Crystal record: Hf2TiRh (P4/mmm)

Hf2TiRh was derived from Hf2ZrRh (P4/mmm) by replacing Zr by Ti.

We optimised the atoms and lattice with plane-wave r2SCAN in VASP, keeping the symmetry. We then ran RPA@r2SCAN (VASP) on the result. For comparison we relaxed it with PBEsol (Quantum ESPRESSO) and LDA (ABINIT).

Computing times, on virtual CPUs of a shared Intel Xeon server
Method | k-points | One run
r2SCAN (VASP) | 11×11×5 | not given
PBEsol (Quantum ESPRESSO) | 11×11×5 | 2.8 min on 2 CPUs
LDA (ABINIT) | 11×11×5 | not given
r2SCAN-L (VASP) | 11×11×5 | not given
rSCAN (VASP) | 11×11×5 | not given
RPA@r2SCAN (VASP) | n/a | not given
PBEsol+DMFT (w2dynamics) | 16×16×8 | not given
One run is the wall time to compute the 4-atom cell from scratch, at fixed geometry with those k-points, plus any analysis of its bands, orbitals and charges, which differs between methods. The RPA's time for a cell covers about twenty starts of its program, on the primitive cell and several k-meshes, which count as one run. DMFT's k-points and times are for primitive cells, which can have fewer atoms, and one run covers its bands and all the iterations of its loop.

A machine-learned potential finds that this structure, once disturbed, distorts and gains at least 10 meV per atom. The RPA's numerical error is about 5 meV per atom in a crystal with a clear gap and 15 in one without, or at times three times that, so it doesn't resolve smaller differences. The Fermi velocity is from interpolated bands, which at times puts it 10 to 20% too low. The density of states is a broadened average over interpolated bands, and can be 20% or more from the value at the Fermi level itself.

The crystal is tetragonal (P4/mmm). Its primitive cell in POSCAR format:
Hf2TiRh
1.0
3.252 0 0
0 3.252 0
0 0 6.8999
Ti Rh Hf
1 1 2
Direct
0.5 0.5 0
0.5 0.5 0.5
0 0 0.266
0 0 0.734

Property | Method and value
Formation energy (eV/atom) | r2SCAN gives −0.469, PBEsol gives −0.442, RPA@r2SCAN gives −0.421, LDA gives −0.476
Volume per atom (Å³) | r2SCAN gives 18.24, PBEsol gives 17.82, LDA gives 17.10
Bulk modulus (GPa) | PBEsol gives 147
Density of states at E_F (states/eV per atom) | r2SCAN gives 1.15, PBEsol gives 1.24, LDA gives 1.22
Shear modulus (GPa) | PBEsol gives 57
Debye temperature from elasticity (K) | PBEsol gives 281
Highest phonon at Γ (cm⁻¹) | PBEsol gives 237
Mean Fermi velocity (10⁵ m/s) | r2SCAN gives 2.7, PBEsol gives 2.6, LDA gives 2.7

It has no band gap in r2SCAN, and the states at the Fermi level are mainly Hf d and Ti d. Dynamical mean-field theory (PBEsol+DMFT in w2dynamics; U = 4.5 eV and J = 0.67 eV on Rh d; U = 3.7 eV and J = 0.57 eV on Ti d) describes the paramagnet at 600 K. Such results depend on U and J. The paramagnet is a Fermi liquid. It has a mass enhancement of 1.1 and no large unscreened d moment.

At 0 K, PBEsol finds no imaginary vibration at the zone centre.